Relaxed structures: ScAgSn2Se4

In ScAgSn2Se4, one Ag atom in 4 was replaced by Mn, Co or Au. All runs used one cell of 32 atoms, in which the atoms and the lattice relaxed.

ScAgSn2Se4 (P2/m), relaxed in r2SCAN:
{"group": "P2/m", "cell": {"a": 7.09, "b": 4.075, "c": 7.188, "beta": 109.23}, "sites": [["Ag", "1a", 0, 0, 0], ["Sc", "1e", 0.5, 0.5, 0], ["Se", "2m", 0.2698, 0, 0.772], ["Se", "2n", 0.2548, 0.5, 0.2279], ["Sn", "1f", 0, 0.5, 0.5], ["Sn", "1g", 0.5, 0, 0.5]]}

ScAgSn2Se4 (P2/m), relaxed in PBEsol:
{"group": "P2/m", "cell": {"a": 6.986, "b": 4.024, "c": 7.123, "beta": 109.48}, "sites": [["Ag", "1a", 0, 0, 0], ["Sc", "1e", 0.5, 0.5, 0], ["Se", "2m", 0.2684, 0, 0.7724], ["Se", "2n", 0.2504, 0.5, 0.2248], ["Sn", "1f", 0, 0.5, 0.5], ["Sn", "1g", 0.5, 0, 0.5]]}

ScAgSn2Se4 (P2/m), relaxed in HSE06:
{"group": "P2/m", "cell": {"a": 7.103, "b": 4.083, "c": 7.17, "beta": 109.12}, "sites": [["Ag", "1a", 0, 0, 0], ["Sc", "1e", 0.5, 0.5, 0], ["Se", "2m", 0.2705, 0, 0.7728], ["Se", "2n", 0.2568, 0.5, 0.2286], ["Sn", "1f", 0, 0.5, 0.5], ["Sn", "1g", 0.5, 0, 0.5]]}

Mn substituting for Ag in ScAgSn2Se4 (P2/m), 1 in 4, spin-polarized, relaxed in r2SCAN:
{"group": "C2/m", "cell": {"a": 14.117, "b": 16.263, "c": 8.292, "beta": 124.7}, "sites": [["Ag", "2b", 0, 0.5, 0], ["Ag", "4g", 0, 0.2502, 0], ["Mn", "2a", 0, 0, 0], ["Sc", "8j", 0.2497, 0.1257, 0.0017], ["Se", "4i", 0.2428, 0, 0.225], ["Se", "4i", 0.2455, 0.5, 0.2244], ["Se", "8j", 0.0111, 0.1189, 0.7814], ["Se", "8j", 0.0127, 0.3731, 0.7667], ["Se", "8j", 0.248, 0.2508, 0.2264], ["Sn", "2c", 0, 0, 0.5], ["Sn", "2d", 0, 0.5, 0.5], ["Sn", "4h", 0, 0.253, 0.5], ["Sn", "8j", 0.2485, 0.1256, 0.502]]}

Mn substituting for Ag in ScAgSn2Se4 (P2/m), 1 in 4, spin-polarized, relaxed in PBEsol:
{"group": "C2/m", "cell": {"a": 13.886, "b": 16.007, "c": 8.182, "beta": 124.32}, "sites": [["Ag", "2b", 0, 0.5, 0], ["Ag", "4g", 0, 0.2499, 0], ["Mn", "2a", 0, 0, 0], ["Sc", "8j", 0.2498, 0.1251, 0.0018], ["Se", "4i", 0.241, 0, 0.2244], ["Se", "4i", 0.2443, 0.5, 0.2234], ["Se", "8j", 0.0113, 0.3729, 0.7693], ["Se", "8j", 0.0115, 0.1187, 0.7853], ["Se", "8j", 0.2467, 0.2506, 0.2255], ["Sn", "2c", 0, 0, 0.5], ["Sn", "2d", 0, 0.5, 0.5], ["Sn", "4h", 0, 0.2498, 0.5], ["Sn", "8j", 0.2492, 0.3743, 0.4972]]}

Co substituting for Ag in ScAgSn2Se4 (P2/m), 1 in 4, spin-polarized, relaxed in r2SCAN (doubtful: the cells may differ in a second way, such as a distortion that only some of them made, so their differences needn't come from the stated change):
32
Lattice="4.6727 0 6.8273 -7.1006 8.0847 0.039 -7.1006 -8.0847 0.039" pbc="T T T"
Ag -7.014 0.005 0.039
Ag -7.017 -4.041 0.055
Ag -7.017 4.05 0.055
Co -13.421 0.005 0.198
Se -5.977 -6.141 1.598
Se -2.594 -4.046 1.556
Se -9.661 0.005 1.573
Se -2.557 0.005 1.583
Se -2.594 4.056 1.556
Se -5.978 6.151 1.598
Se -5.91 -2.027 1.66
Se -5.91 2.037 1.66
Sn -8.221 -2.033 3.2
Sn -1.152 -2.019 3.237
Sn -8.221 2.042 3.2
Sn -1.152 2.029 3.237
Sn -4.675 0.005 3.542
Sn 2.419 0.005 3.643
Sn -4.693 -4.053 3.69
Sn -4.693 4.062 3.69
Se -7.162 0.005 5.233
Se -0.033 -4.023 5.253
Se -0.018 0.005 5.257
Se -0.033 4.033 5.253
Se -3.806 -2.033 5.429
Se -3.806 2.043 5.429
Se -3.75 -6.104 5.486
Se -3.75 6.114 5.486
Sc 1.042 -2.027 6.823
Sc 1.042 2.037 6.823
Sc -6.19 -1.969 6.858
Sc -6.19 1.979 6.858

Co substituting for Ag in ScAgSn2Se4 (P2/m), 1 in 4, spin-polarized, relaxed in PBEsol:
32
Lattice="4.5257 0 6.7341 -6.8837 7.9743 0.0428 -6.8837 -7.9743 0.0428" pbc="T T T"
Ag -6.739 -4.019 0.129
Ag -6.724 0.005 0.145
Ag -6.738 4.029 0.129
Se -5.822 -6.169 1.548
Se -9.348 -3.954 1.496
Se -9.289 0.005 1.463
Se -2.449 0.005 1.536
Se -9.348 3.964 1.496
Se -5.822 6.179 1.548
Se -5.691 -2.053 1.691
Se -5.691 2.062 1.691
Sn -8.092 -2.011 3.28
Sn -1.249 -2.003 3.302
Sn -8.092 2.021 3.28
Sn -1.249 2.013 3.302
Sn -4.54 0.005 3.515
Sn -4.515 -7.969 3.56
Sn -4.533 -4.048 3.556
Sn -4.533 4.058 3.556
Se -7.01 0.005 5.134
Se -0.036 -3.963 5.15
Se -0.038 0.005 5.161
Se -0.036 3.973 5.15
Se -3.601 -2.036 5.322
Se -3.601 2.045 5.322
Se -3.47 -6.131 5.497
Se -3.47 6.141 5.497
Sc 0.988 -1.985 6.749
Sc 0.988 1.995 6.749
Sc -6.076 -1.929 6.76
Co -8.746 0.005 6.766
Sc -6.076 1.938 6.76

Co substituting for Ag in ScAgSn2Se4 (P2/m), 1 in 4, spin-polarized, relaxed in HSE06 (doubtful: the cells may differ in a second way, such as a distortion that only some of them made, so their differences needn't come from the stated change):
32
Lattice="4.6947 0 6.8093 -7.1256 8.1033 0.0331 -7.1256 -8.1033 0.0331" pbc="T T T"
Ag -7.047 -4.041 0.04
Ag -7.046 0.005 0.046
Ag -7.047 4.051 0.04
Co -13.519 0.005 0.195
Se -2.609 -4.055 1.548
Se -2.609 4.064 1.548
Se -5.985 -6.122 1.603
Se -9.721 0.005 1.566
Se -2.562 0.005 1.558
Se -5.985 6.132 1.603
Se -5.919 -2.026 1.656
Se -5.919 2.036 1.656
Sn -8.232 -2.036 3.187
Sn -1.132 -2.023 3.21
Sn -8.232 2.046 3.187
Sn -1.132 2.033 3.21
Sn -4.686 0.005 3.532
Sn 2.414 0.005 3.619
Sn -4.706 -4.062 3.669
Sn -4.706 4.072 3.669
Se -0.021 -4.034 5.237
Se -7.165 0.005 5.216
Se -0.015 0.005 5.248
Se -0.021 4.044 5.237
Se -3.838 -2.035 5.419
Se -3.838 2.045 5.419
Se -3.777 -6.119 5.455
Se -3.777 6.129 5.455
Sc -6.185 -1.982 6.832
Sc 1.057 -2.027 6.799
Sc -6.185 1.992 6.832
Sc 1.057 2.037 6.799

Au substituting for Ag in ScAgSn2Se4 (P2/m), 1 in 4, relaxed in r2SCAN (doubtful: the cells may differ in a second way, such as a distortion that only some of them made, so their differences needn't come from the stated change):
32
Lattice="4.7072 -0.0571 6.7319 -7.3686 8.1924 0.1186 -7.1835 -8.0328 0.1288" pbc="T T T"
Sc -3.703 -1.929 0.101
Au -0.089 -0.084 0.121
Se -6.096 -6.276 1.504
Se -6.171 -1.884 1.559
Se -2.641 4.086 1.553
Se -2.735 -4.021 1.702
Se -2.862 0.138 1.675
Se -9.917 0.095 1.759
Se -6.125 2.235 1.787
Se -5.94 6.003 1.838
Sn -0.945 -2.082 3.141
Sn -1.115 1.97 3.071
Sn -8.351 -1.937 3.291
Sn -8.412 2.125 3.382
Sn -4.768 4.058 3.495
Sn -4.967 -3.988 3.695
Sn -4.947 0.046 3.683
Sn -12.062 0.131 3.772
Se -0.003 0.002 5.164
Se -0.221 4.074 5.28
Se -7.246 4.17 5.286
Se -3.965 -5.858 5.439
Se -3.992 -2.041 5.375
Se -7.311 0.066 5.356
Se -3.926 1.942 5.563
Se -3.963 6.266 5.694
Ag -2.195 -4.076 6.709
Ag -2.342 0.059 6.689
Sc 0.971 2.051 6.731
Ag -2.641 4.083 6.764
Sc -6.232 -1.982 6.87
Sc -6.201 2.054 6.884

Au substituting for Ag in ScAgSn2Se4 (P2/m), 1 in 4, relaxed in PBEsol:
32
Lattice="4.5836 -0.0344 6.6868 -7.0459 8.0648 0.0541 -6.9528 -7.9833 0.0718" pbc="T T T"
Sc -3.591 -1.98 0.064
Ag -7.374 4.031 0.219
Se -5.85 -6.15 1.432
Se -9.272 -3.96 1.5
Se -5.855 -1.894 1.518
Se -9.423 0.047 1.623
Se -2.517 0.028 1.565
Se -5.796 2.134 1.646
Se -5.744 5.925 1.623
Se -2.617 -3.997 1.664
Sn -1.168 -2.007 3.289
Sn -1.183 2.011 3.291
Sn -4.534 4.029 3.299
Sn -4.705 0.015 3.423
Sn -8.238 -1.965 3.471
Sn -11.682 0.064 3.476
Sn -8.218 2.052 3.451
Sn -4.877 -3.991 3.557
Se 0.011 0.001 5.143
Se -6.838 4.048 5.135
Se -3.684 -5.88 5.232
Se -3.65 -2.08 5.192
Se -6.937 0.022 5.224
Se -3.598 1.925 5.324
Se -0.188 4.008 5.302
Se -3.594 6.177 5.409
Ag -2.043 -3.999 6.611
Ag -2.347 0.011 6.718
Sc -5.879 2.031 6.74
Sc 1.033 2.001 6.703
Sc -5.901 -1.987 6.776
Au -9.398 0.031 6.807
